Crystal record: Zn3CdP8 (C222)

Zn3CdP8 was built from CdAs2 (I4122) by replacing As by P, then replacing 75% of the Cd by Zn in an ordered pattern.

We optimised the atoms and lattice with plane-wave PBEsol in VASP, keeping the symmetry. We then ran the hybrid HSE03 (VASP) on the result. For comparison we relaxed it with the machine-learned potential PET-OMAD-S.

Computing times, on virtual CPUs of a shared server
Method | k-points | One run
PBEsol (VASP) | 6×4×4 | 3.3 min on 1 CPU
HSE03 (VASP) | 3×2×2 | 5.1 min on 2 CPUs
PET-OMAD-S | n/a | under 1 s on 1 CPU
One run is the wall time to compute the 12-atom cell from scratch, at fixed geometry with those k-points, plus any analysis of its bands, orbitals and charges, which differs between methods.

The formation energy's elemental references include orthorhombic P.

The crystal is orthorhombic (C222). Its primitive cell in POSCAR format:
Zn3CdP8
1.0
0 0 -4.2171
0.1103 7.3359 0
7.3359 0.1103 0
P Zn Cd
8 3 1
Direct
0.885 0.2371 0.4291
0.3748 0.7535 0.9435
0.115 0.4291 0.2371
0.6252 0.9435 0.7535
0.3748 0.2465 0.0565
0.885 0.7629 0.5709
0.6252 0.0565 0.2465
0.115 0.5709 0.7629
0.737 0.5 0
0.263 0 0.5
0 0 0
0.5 0.5 0.5

Zn has 4 P at 2.40 to 2.45 Å; Cd has 4 P at 2.59 Å.

At 0 K, PET-OMAD-S finds no imaginary vibration in a supercell of 24 atoms. Its PBEsol energy of mixing from CdP2 and ZnP2 in the I4122 structure is +4 meV/atom.

Property | Method and value
Band gap (eV) | PBEsol gives 0.79, HSE03 gives 1.47
Formation energy (eV/atom) | PBEsol gives −0.153, PET-OMAD-S gives −0.148
Volume per atom (Å³) | PBEsol gives 18.91, PET-OMAD-S gives 18.90
Bulk modulus (GPa) | PET-OMAD-S gives 58
Harmonic-mean electron mass (m_e) | PBEsol gives 0.270
Harmonic-mean hole mass (m_e) | PBEsol gives 0.24

In PBEsol the gap is direct in this ordered cell; the valence edge is mainly P p and Zn p; the conduction edge is mainly Zn s and P s.